Relaxed structures: PtGaGe

Films of PtGaGe with (110) faces were cut to different thicknesses. Each has the bulk's composition, and bare surfaces. Indices refer to the conventional cell of the ordered crystal (F-43m). The in-plane lattice was held at the bulk's, and all atoms relaxed.

The (110) surface of PtGaGe (F-43m), 4.2 Å film, relaxed in r2SCAN:
6
Lattice="5.9684 0 0 0 4.2203 0 0 0 15.1051" pbc="T T F"
Ge 1.55 0 6.52
Ga 4.404 0 6.555
Pt 2.999 2.11 6.601
Pt 0.014 0 8.504
Ga 1.42 2.11 8.55
Ge 4.534 2.11 8.585

The (110) surface of PtGaGe (F-43m), 4.2 Å film, relaxed in PBEsol:
6
Lattice="5.9557 0 0 0 4.2113 0 0 0 15.1051" pbc="T T F"
Ge 1.548 0 6.523
Ga 4.398 0 6.543
Pt 2.987 2.106 6.6
Pt 0.009 0 8.505
Ga 1.421 2.106 8.562
Ge 4.526 2.106 8.582

The (110) surface of PtGaGe (F-43m), 4.2 Å film, relaxed in r2SCAN+SOC:
6
Lattice="5.9601 0 0 0 4.2144 0 0 0 15.1051" pbc="T T F"
Ge 1.544 0 6.518
Ga 4.402 0 6.556
Pt 2.994 2.107 6.597
Pt 0.014 0 8.508
Ga 1.422 2.107 8.549
Ge 4.524 2.107 8.588

The (110) surface of PtGaGe (F-43m), 6.3 Å film, relaxed in r2SCAN:
9
Lattice="5.9684 0 0 0 4.2203 0 0 0 17.2103" pbc="T T F"
Ge 1.52 0 6.462
Ga 4.449 0 6.487
Pt 2.965 2.11 6.601
Pt 0.043 0 8.605
Ga 1.459 2.11 8.605
Ge 4.503 2.11 8.605
Pt 2.965 2.11 10.609
Ge 1.52 0 10.749
Ga 4.449 0 10.723

The (110) surface of PtGaGe (F-43m), 6.3 Å film, relaxed in PBEsol:
9
Lattice="5.9557 0 0 0 4.2113 0 0 0 17.2103" pbc="T T F"
Ge 1.522 0 6.474
Ga 4.437 0 6.489
Pt 2.96 2.106 6.599
Pt 0.036 0 8.605
Ga 1.459 2.106 8.605
Ge 4.489 2.106 8.605
Pt 2.96 2.106 10.611
Ge 1.522 0 10.736
Ga 4.437 0 10.721

The (110) surface of PtGaGe (F-43m), 6.3 Å film, relaxed in r2SCAN+SOC:
9
Lattice="5.9601 0 0 0 4.2144 0 0 0 17.2103" pbc="T T F"
Ge 1.518 0 6.457
Ga 4.442 0 6.5
Pt 2.961 2.107 6.599
Pt 0.045 0 8.605
Ga 1.461 2.107 8.605
Ge 4.492 2.107 8.605
Pt 2.961 2.107 10.611
Ga 4.442 0 10.71
Ge 1.518 0 10.753

The (110) surface of PtGaGe (F-43m), 8.4 Å film, relaxed in r2SCAN:
12
Lattice="5.9684 0 0 0 4.2203 0 0 0 19.3154" pbc="T T F"
Ge 1.478 0 6.391
Ga 4.47 0 6.482
Pt 2.978 2.11 6.583
Pt 0.026 0 8.626
Ga 1.478 2.11 8.579
Ge 4.492 2.11 8.581
Ge 1.508 0 10.735
Ga 4.462 0 10.736
Pt 3.01 2.11 10.69
Pt 5.962 0 12.732
Ga 1.486 2.11 12.834
Ge 4.463 2.11 12.924

The (110) surface of PtGaGe (F-43m), 8.4 Å film, relaxed in PBEsol:
12
Lattice="5.9557 0 0 0 4.2113 0 0 0 19.3154" pbc="T T F"
Ge 1.487 0 6.413
Ga 4.452 0 6.487
Pt 2.965 2.106 6.584
Pt 0.026 0 8.619
Ga 1.481 2.106 8.591
Ge 4.478 2.106 8.586
Ge 1.501 0 10.73
Ga 4.458 0 10.724
Pt 3.003 2.106 10.697
Pt 5.943 0 12.731
Ga 1.474 2.106 12.828
Ge 4.465 2.106 12.903

The (110) surface of PtGaGe (F-43m), 8.4 Å film, relaxed in r2SCAN+SOC:
12
Lattice="5.9601 0 0 0 4.2144 0 0 0 19.3154" pbc="T T F"
Ge 1.492 0 6.382
Ga 4.437 0 6.535
Pt 2.958 2.107 6.587
Pt 0.039 0 8.613
Ga 1.481 2.107 8.597
Ge 4.493 2.107 8.585
Ge 1.513 0 10.731
Ga 4.461 0 10.718
Pt 3.019 2.107 10.702
Pt 5.938 0 12.728
Ga 1.457 2.107 12.781
Ge 4.472 2.107 12.933

The (110) surface of PtGaGe (F-43m), 10.5 Å film, relaxed in r2SCAN:
15
Lattice="5.9684 0 0 0 4.2203 0 0 0 21.4205" pbc="T T F"
Ge 1.48 0 6.391
Ga 4.423 0 6.548
Pt 2.94 2.11 6.574
Pt 0.045 0 8.599
Ga 1.485 2.11 8.607
Ge 4.506 2.11 8.57
Ge 1.535 0 10.71
Ga 4.49 0 10.71
Pt 3.014 2.11 10.71
Pt 0.045 0 12.821
Ga 1.485 2.11 12.813
Ge 4.506 2.11 12.851
Pt 2.94 2.11 14.846
Ga 4.423 0 14.873
Ge 1.48 0 15.03

The (110) surface of PtGaGe (F-43m), 10.5 Å film, relaxed in PBEsol:
15
Lattice="5.9557 0 0 0 4.2113 0 0 0 21.4205" pbc="T T F"
Ge 1.481 0 6.409
Ga 4.413 0 6.54
Pt 2.937 2.106 6.575
Pt 0.042 0 8.594
Ga 1.485 2.106 8.609
Ge 4.493 2.106 8.577
Ge 1.522 0 10.71
Ga 4.486 0 10.71
Pt 3.004 2.106 10.71
Pt 0.042 0 12.826
Ga 1.485 2.106 12.812
Ge 4.493 2.106 12.843
Pt 2.937 2.106 14.846
Ga 4.413 0 14.881
Ge 1.481 0 15.012

The (110) surface of PtGaGe (F-43m), 10.5 Å film, relaxed in r2SCAN+SOC:
15
Lattice="5.9601 0 0 0 4.2144 0 0 0 21.4205" pbc="T T F"
Ge 1.48 0 6.401
Ga 4.421 0 6.547
Pt 2.938 2.107 6.583
Pt 0.04 0 8.608
Ga 1.479 2.107 8.611
Ge 4.5 2.107 8.572
Ge 1.535 0 10.71
Ga 4.478 0 10.71
Pt 3.012 2.107 10.71
Pt 0.04 0 12.813
Ga 1.479 2.107 12.809
Ge 4.5 2.107 12.848
Pt 2.938 2.107 14.838
Ga 4.421 0 14.873
Ge 1.48 0 15.02
